Relaxed structures: CaN6

Biaxial strain was applied to CaN6 in the (100) plane. Positive strain is tensile. The atoms and the rest of the lattice relaxed, so that the only stress is the imposed one.

CaN6 (Fddd), relaxed in HSE06 (VASP):
{"group": "Fddd", "origin": 2, "cell": {"a": 5.935, "b": 11.096, "c": 11.449}, "sites": [["Ca", "8b", 0.125, 0.125, 0.625], ["N", "16g", 0.125, 0.125, 0.2511], ["N", "32h", 0.0273, 0.3081, 0.4995]]}

CaN6 (Fddd), relaxed in PBEsol (Quantum ESPRESSO):
{"group": "Fddd", "origin": 2, "cell": {"a": 5.905, "b": 10.991, "c": 11.169}, "sites": [["Ca", "8b", 0.125, 0.125, 0.625], ["N", "16g", 0.125, 0.125, 0.2509], ["N", "32h", 0.0285, 0.3065, 0.499]]}

CaN6 (Fddd), -1.2% biaxial strain in the (100) plane, relaxed in HSE06 (VASP):
{"group": "Fddd", "origin": 2, "cell": {"a": 5.986, "b": 10.964, "c": 11.312}, "sites": [["Ca", "8b", 0.125, 0.125, 0.625], ["N", "16g", 0.125, 0.125, 0.2509], ["N", "32h", 0.0273, 0.3083, 0.4992]]}

CaN6 (Fddd), -1.2% biaxial strain in the (100) plane, relaxed in PBEsol (Quantum ESPRESSO):
{"group": "Fddd", "origin": 2, "cell": {"a": 5.959, "b": 10.859, "c": 11.035}, "sites": [["Ca", "8b", 0.125, 0.125, 0.625], ["N", "16g", 0.125, 0.125, 0.2507], ["N", "32h", 0.0289, 0.3069, 0.4988]]}

CaN6 (Fddd), -1.2% biaxial strain in the (100) plane, relaxed in r2SCAN (VASP):
{"group": "Fddd", "origin": 2, "cell": {"a": 5.975, "b": 10.934, "c": 11.123}, "sites": [["Ca", "8b", 0.125, 0.125, 0.625], ["N", "16g", 0.125, 0.125, 0.2504], ["N", "32h", 0.0269, 0.3067, 0.4983]]}

CaN6 (Fddd), -2.4% biaxial strain in the (100) plane, relaxed in HSE06 (VASP):
{"group": "Fddd", "origin": 2, "cell": {"a": 6.04, "b": 10.831, "c": 11.174}, "sites": [["Ca", "8b", 0.125, 0.125, 0.625], ["N", "16g", 0.125, 0.125, 0.2508], ["N", "32h", 0.0276, 0.3087, 0.499]]}

CaN6 (Fddd), -2.4% biaxial strain in the (100) plane, relaxed in PBEsol (Quantum ESPRESSO):
{"group": "Fddd", "origin": 2, "cell": {"a": 6.017, "b": 10.728, "c": 10.901}, "sites": [["Ca", "8b", 0.125, 0.125, 0.625], ["N", "16g", 0.125, 0.125, 0.2507], ["N", "32h", 0.0296, 0.3077, 0.4986]]}

CaN6 (Fddd), -2.4% biaxial strain in the (100) plane, relaxed in r2SCAN (VASP):
{"group": "Fddd", "origin": 2, "cell": {"a": 6.033, "b": 10.801, "c": 10.988}, "sites": [["Ca", "8b", 0.125, 0.125, 0.625], ["N", "16g", 0.125, 0.125, 0.2504], ["N", "32h", 0.0276, 0.3074, 0.4981]]}

CaN6 (Fddd), -3.6% biaxial strain in the (100) plane, relaxed in HSE06 (VASP):
{"group": "Fddd", "origin": 2, "cell": {"a": 6.099, "b": 10.697, "c": 11.037}, "sites": [["Ca", "8b", 0.125, 0.125, 0.625], ["N", "16g", 0.125, 0.125, 0.2507], ["N", "32h", 0.0282, 0.3095, 0.4988]]}

CaN6 (Fddd), -3.6% biaxial strain in the (100) plane, relaxed in PBEsol (Quantum ESPRESSO):
{"group": "Fddd", "origin": 2, "cell": {"a": 6.079, "b": 10.596, "c": 10.767}, "sites": [["Ca", "8b", 0.125, 0.125, 0.625], ["N", "16g", 0.125, 0.125, 0.2507], ["N", "32h", 0.0307, 0.309, 0.4986]]}

CaN6 (Fddd), -3.6% biaxial strain in the (100) plane, relaxed in r2SCAN (VASP):
{"group": "Fddd", "origin": 2, "cell": {"a": 6.095, "b": 10.669, "c": 10.853}, "sites": [["Ca", "8b", 0.125, 0.125, 0.625], ["N", "16g", 0.125, 0.125, 0.2504], ["N", "32h", 0.0286, 0.3085, 0.4981]]}

CaN6 (Fddd), -3.6% biaxial strain in the (100) plane, other dimensions held, relaxed in HSE06 (VASP):
{"group": "Fddd", "origin": 2, "cell": {"a": 5.935, "b": 10.697, "c": 11.037}, "sites": [["Ca", "8b", 0.125, 0.125, 0.625], ["N", "16g", 0.125, 0.125, 0.2502], ["N", "32h", 0.0279, 0.3065, 0.4981]]}

CaN6 (Fddd), -3.6% biaxial strain in the (100) plane, other dimensions held, relaxed in PBEsol (Quantum ESPRESSO):
{"group": "Fddd", "origin": 2, "cell": {"a": 5.905, "b": 10.596, "c": 10.767}, "sites": [["Ca", "8b", 0.125, 0.125, 0.625], ["N", "16g", 0.125, 0.125, 0.2501], ["N", "32h", 0.0299, 0.3054, 0.4976]]}

CaN6 (Fddd), -3.6% biaxial strain in the (100) plane, other dimensions held, relaxed in r2SCAN (VASP):
{"group": "Fddd", "origin": 2, "cell": {"a": 5.921, "b": 10.669, "c": 10.853}, "sites": [["Ca", "8b", 0.125, 0.125, 0.625], ["N", "16g", 0.125, 0.125, 0.0001], ["N", "32h", 0.0279, 0.3052, 0.4972]]}
